Relaxed structures: Nb4VSe8

Hydrostatic pressure was applied to Nb4VSe8. The atoms and the lattice relaxed at each pressure.

Nb4VSe8 (P63/mmc), at 2 GPa, spin-polarized, relaxed in r2SCAN:
{"group": "P6_3/mmc", "cell": {"a": 6.927, "c": 12.663}, "sites": [["Nb", "2b", 0, 0, 0.25], ["Nb", "6h", 0.0146, 0.5073, 0.75], ["Se", "4f", "1/3", "2/3", 0.6149], ["Se", "12k", 0.1681, 0.3362, 0.1201], ["V", "2a", 0, 0, 0]]}

Nb4VSe8 (P63/mmc), at 2 GPa, spin-polarized, relaxed in PBEsol:
{"group": "P6_3/mmc", "cell": {"a": 6.818, "c": 12.426}, "sites": [["Nb", "2b", 0, 0, 0.25], ["Nb", "6h", 0.0135, 0.5067, 0.75], ["Se", "4f", "1/3", "2/3", 0.6114], ["Se", "12k", 0.1687, 0.3373, 0.1171], ["V", "2a", 0, 0, 0]]}

Nb4VSe8 (P63/mmc), at 4 GPa, spin-polarized, relaxed in r2SCAN:
{"group": "P6_3/mmc", "cell": {"a": 6.884, "c": 12.531}, "sites": [["Nb", "2b", 0, 0, 0.25], ["Nb", "6h", 0.0148, 0.5074, 0.75], ["Se", "4f", "1/3", "2/3", 0.613], ["Se", "12k", 0.1687, 0.3373, 0.1189], ["V", "2a", 0, 0, 0]]}

Nb4VSe8 (P63/mmc), at 4 GPa, spin-polarized, relaxed in PBEsol:
{"group": "P6_3/mmc", "cell": {"a": 6.779, "c": 12.305}, "sites": [["Nb", "2b", 0, 0, 0.25], ["Nb", "6h", 0.0136, 0.5068, 0.75], ["Se", "4f", "1/3", "2/3", 0.6096], ["Se", "12k", 0.1692, 0.3385, 0.1158], ["V", "2a", 0, 0, 0]]}

Nb4VSe8 (P63/mmc), at 8 GPa, spin-polarized, relaxed in r2SCAN:
{"group": "P6_3/mmc", "cell": {"a": 6.81, "c": 12.315}, "sites": [["Nb", "2b", 0, 0, 0.25], ["Nb", "6h", 0.0151, 0.5076, 0.75], ["Se", "4f", "1/3", "2/3", 0.6098], ["Se", "12k", 0.1696, 0.3392, 0.1168], ["V", "2a", 0, 0, 0]]}

Nb4VSe8 (P63/mmc), at 8 GPa, spin-polarized, relaxed in PBEsol:
{"group": "P6_3/mmc", "cell": {"a": 6.71, "c": 12.104}, "sites": [["Nb", "2b", 0, 0, 0.25], ["Nb", "6h", 0.0137, 0.5069, 0.75], ["Se", "4f", "1/3", "2/3", 0.6066], ["Se", "12k", 0.1703, 0.3406, 0.1138], ["V", "2a", 0, 0, 0]]}
